Computed properties of HgSn2ZnTe4 (C2/m)

This crystal was built from CdSn2ZnTe4 (C2/m; itself made from CdSnTe2 by substitution) by replacing Cd by Hg.

Our DFT code relaxed the cell in r2SCAN, with our DFT code's soft PAW datasets, plane waves to 500 eV, Gaussian smearing of 0.1 eV. A copy was also relaxed with PBEsol (our DFT code) and the machine-learned potential PET-MAD-S 1.6.

Computing times, on virtual CPUs of a shared AMD EPYC server
Method | k-points | One run
r2SCAN (our DFT code) | 10×10×6 | 2.1 min on 2 CPUs
PBEsol (our DFT code) | 10×10×6 | 98 s on 2 CPUs
r2SCAN+SOC (our DFT code) | 10×10×6 | 2.6 min on 8 CPUs
HSE06 (our DFT code) | 8×8×5 | 1.9 min on 12 CPUs
HSE06 (VASP) | 8×8×6 | not given
PET-MAD-S 1.6 | n/a | under 1 s on 1 CPU
One run is the wall time to compute the 8-atom cell from scratch, at fixed geometry with those k-points, plus any analysis of its bands, orbitals and charges, which differs between methods. HSE06 (VASP) takes its exact exchange from every second k-point along each axis.

The density of states is a broadened average over interpolated bands, and can be 20% or more from the value at the Fermi level itself.

data_HgSn2ZnTe4
_symmetry_space_group_name_H-M 'C2/m'
_symmetry_Int_Tables_number 12
_cell_length_a 14.277
_cell_length_b 4.306
_cell_length_c 7.617
_cell_angle_alpha 90
_cell_angle_beta 100.94
_cell_angle_gamma 90
loop_
_atom_site_label
_atom_site_fract_x
_atom_site_fract_y
_atom_site_fract_z
Zn1 0 0.5 0.5
Hg1 0 0 0
Sn1 0.7473 0 0.25
Te1 0.1154 0 0.3901
Te2 0.3792 0 0.1459

Property | r2SCAN | PBEsol | PET-MAD-S 1.6
Formation energy (eV/atom) | −0.199 | −0.200 | −0.216
Volume per atom (Å³) | 28.74 | 27.57 | 28.91
Bulk modulus (GPa) | n/a | n/a | 44
Density of states at E_F (states/eV per atom) | 0.39 | 0.38 | n/a
Highest phonon at Γ (cm⁻¹) | 132 | 134 | 131

It has no band gap in r2SCAN. It has none in HSE06 either.

At 0 K, r2SCAN finds no imaginary vibration at the zone centre.